Relaxed structures: Hf2ZrNb2N5

In Hf2ZrNb2N5, every Zr atom was replaced by Ti or Ru. Each began in the structure of Hf2ZrNb2N5, and the atoms and the lattice relaxed within its symmetry.

Hf2RuNb2N5 (R3m), held on the lattice of Hf2ZrNb2N5, relaxed in PBEsol (VASP):
{"group": "R3m", "cell": {"a": 3.151, "c": 38.643}, "sites": [["Hf", "3a", 0, 0, 0.2015], ["Hf", "3a", 0, 0, 0.3966], ["N", "3a", 0, 0, 0.097], ["N", "3a", 0, 0, 0.3057], ["N", "3a", 0, 0, 0.5012], ["N", "3a", 0, 0, 0.6993], ["N", "3a", 0, 0, 0.9026], ["Nb", "3a", 0, 0, 0.6019], ["Nb", "3a", 0, 0, 0.7985], ["Ru", "3a", 0, 0, 0.9957]]}
